Relaxed structures: Sc2Ge2Te5

Biaxial strain was applied to Sc2Ge2Te5 in the (0001) plane. Positive strain is tensile. Indices refer to the conventional cell of the ordered crystal (P-3m1). The atoms and the rest of the lattice relaxed, so that the only stress is the imposed one.

Sc2Ge2Te5 (P-3m1), +1.5% biaxial strain in the (0001) plane, relaxed in rev-vdW-DF2 (Quantum ESPRESSO):
{"group": "P-3m1", "cell": {"a": 4.231, "c": 16.879}, "sites": [["Ge", "2d", "1/3", "2/3", 0.1008], ["Sc", "2c", 0, 0, 0.3163], ["Te", "1a", 0, 0, 0], ["Te", "2d", "1/3", "2/3", 0.4038], ["Te", "2d", "1/3", "2/3", 0.795]]}

Sc2Ge2Te5 (P-3m1), +4.5% biaxial strain in the (0001) plane, relaxed in rev-vdW-DF2 (Quantum ESPRESSO):
{"group": "P-3m1", "cell": {"a": 4.356, "c": 16.486}, "sites": [["Ge", "2d", "1/3", "2/3", 0.1005], ["Sc", "2c", 0, 0, 0.3164], ["Te", "1a", 0, 0, 0], ["Te", "2d", "1/3", "2/3", 0.4014], ["Te", "2d", "1/3", "2/3", 0.7949]]}

Sc2Ge2Te5 (P-3m1), +4.5% biaxial strain in the (0001) plane, other dimensions held, relaxed in rev-vdW-DF2 (Quantum ESPRESSO):
{"group": "P-3m1", "cell": {"a": 4.356, "c": 17.064}, "sites": [["Ge", "2d", "1/3", "2/3", 0.0983], ["Sc", "2c", 0, 0, 0.3103], ["Te", "1a", 0, 0, 0], ["Te", "2d", "1/3", "2/3", 0.3931], ["Te", "2d", "1/3", "2/3", 0.7992]]}
